Relaxed structures: PtV2S6

Sheets with different numbers of layers were taken from layered PtV2S6, stacked as in the bulk. Each sheet stands free in vacuum, and its atoms and in-plane lattice relaxed.

A sheet of PtV2S6 (C2/m), 1 layer, relaxed in r2SCAN+D3(BJ):
9
Lattice="8.994 -0.0128 0 -0.5217 3.0316 0 0 0 16.5497" pbc="T T F"
S 1.503 0.259 6.517
S 6.562 2.69 6.994
S 4.209 0.724 7.079
V 2.369 1.968 7.898
Pt 0 0 8.275
V 6.103 1.05 8.651
S 4.263 2.294 9.471
S 1.911 0.329 9.556
S 6.97 2.76 10.032

A sheet of PtV2S6 (C2/m), 1 layer, relaxed in rVV10:
9
Lattice="9.1382 -0.004 0 -0.5271 3.0628 0 0 0 16.5497" pbc="T T F"
S 1.528 0.263 6.484
S 4.279 0.736 7.047
S 6.663 2.723 6.98
V 2.41 1.992 7.887
Pt 0 0 8.275
V 6.201 1.067 8.662
S 4.332 2.322 9.502
S 1.948 0.335 9.57
S 7.083 2.796 10.065

A sheet of PtV2S6 (C2/m), 2 layers, relaxed in r2SCAN+D3(BJ):
18
Lattice="9.001 -0.0115 0 -0.5217 3.0315 0 0 0 22.3605" pbc="T T F"
S 1.518 0.261 6.552
S 6.587 2.694 7.021
S 4.229 0.728 7.109
V 2.39 1.972 7.926
Pt 0.017 0.003 8.309
V 6.12 1.053 8.673
S 4.282 2.297 9.506
S 1.933 0.333 9.58
S 6.981 2.762 10.049
S 0.141 1.585 12.311
S 5.71 0.983 12.78
S 2.84 2.049 12.855
V 1.524 0.262 13.687
Pt 7.626 1.312 14.051
V 4.731 2.375 14.434
S 3.414 0.588 15.252
S 0.535 1.653 15.339
S 6.125 1.054 15.809

A sheet of PtV2S6 (C2/m), 2 layers, relaxed in rVV10:
18
Lattice="9.1508 -0.0039 0 -0.5278 3.0668 0 0 0 22.3605" pbc="T T F"
S 1.529 0.263 6.479
S 4.285 0.737 7.041
S 6.675 2.728 6.967
V 2.416 1.995 7.877
Pt 0 0 8.268
V 6.205 1.068 8.645
S 4.337 2.325 9.5
S 1.953 0.336 9.556
S 7.083 2.798 10.044
S 0.161 1.607 12.316
S 5.818 1.001 12.805
S 2.907 2.079 12.86
V 1.567 0.27 13.715
Pt 7.772 1.338 14.093
V 4.828 2.41 14.483
S 3.486 0.6 15.319
S 0.569 1.677 15.394
S 6.242 1.074 15.881
